Trigonal Sr2PdPt from first principles

Sr2PdPt was derived from Sr2NiCu (R3m) by replacing Ni by Pd, then replacing Cu by Pt.

How was it computed?
The geometry is from r2SCAN (our DFT code, 500 eV cutoff) under symmetry constraints. Values from the hybrid HSE06 (our DFT code), PBEsol (our DFT code) and the machine-learned potential PET-MAD-S 1.6 follow a separate relaxation.

Computing times, on virtual CPUs of a shared AMD EPYC server
Method | k-points | One run
r2SCAN (our DFT code) | 10×10×10 | 1.7 min on 1 CPU
PBEsol (our DFT code) | 10×10×10 | 60 s on 1 CPU
r2SCAN+D3(BJ) (our DFT code) | 10×10×10 | 60 s on 1 CPU
MS0 (VASP) | 10×10×10 | not given
HSE12 (our DFT code) | 8×8×8 | 58 s on 8 CPUs
HSE06 (our DFT code) | 8×8×8 | 55 s on 8 CPUs
PET-MAD-S 1.6 | n/a | under 1 s on 1 CPU
PBEsol+DMFT (w2dynamics) | 10×10×10 | not given
One run is the wall time to compute the 4-atom cell from scratch, at fixed geometry with those k-points, plus any analysis of its bands, orbitals and charges, which differs between methods. DMFT's k-points and times are for primitive cells, which can have fewer atoms, and one run covers its bands and all the iterations of its loop.

The Fermi velocity is from interpolated bands, which at times puts it 10 to 20% too low. HSE06 tends to make a metal's bands too wide and its moments too large, so a GGA is often nearer to measurement. The density of states is a broadened average over interpolated bands, and can be 20% or more from the value at the Fermi level itself.

What does the calculation predict?
Property | r2SCAN | HSE06 | PBEsol | PET-MAD-S 1.6
Formation energy (eV/atom) | −0.638 | −0.648 | −0.539 | −0.631
Volume per atom (Å³) | 33.74 | 34.06 | 32.40 | 33.91
Bulk modulus (GPa) | n/a | 25 | 29 | 31
Density of states at E_F (states/eV per atom) | 0.68 | 0.60 | 0.74 | n/a
Shear modulus (GPa) | n/a | 9 | 11 | 12
Debye temperature from elasticity (K) | n/a | 129 | 141 | 150
Highest phonon at Γ (cm⁻¹) | 192 | 178 | 200 | 177
Mean Fermi velocity (10⁵ m/s) | 2.4 | 2.8 | 2.3 | n/a

It has no band gap in r2SCAN. It has none in HSE12 or HSE06 either. Dynamical mean-field theory (PBEsol+DMFT in w2dynamics; U = 5.1 eV and J = 0.7 eV on Pd d) describes the paramagnet at 600 K. Such results depend on U and J. The paramagnet is a Fermi liquid. It has a mass enhancement of 1.0 and no large unscreened d moment.

What is known of its stability?
At 0 K, r2SCAN finds no imaginary vibration at the zone centre.

Where are the atoms?
data_Sr2PdPt
_symmetry_space_group_name_H-M 'R3m'
_symmetry_Int_Tables_number 160
_cell_length_a 4.471
_cell_length_b 4.471
_cell_length_c 23.385
_cell_angle_alpha 90
_cell_angle_beta 90
_cell_angle_gamma 120
loop_
_atom_site_label
_atom_site_fract_x
_atom_site_fract_y
_atom_site_fract_z
Pd1 0 0 0.4182
Pt1 0 0 0.7519
Sr1 0 0 0.0029
Sr2 0 0 0.1672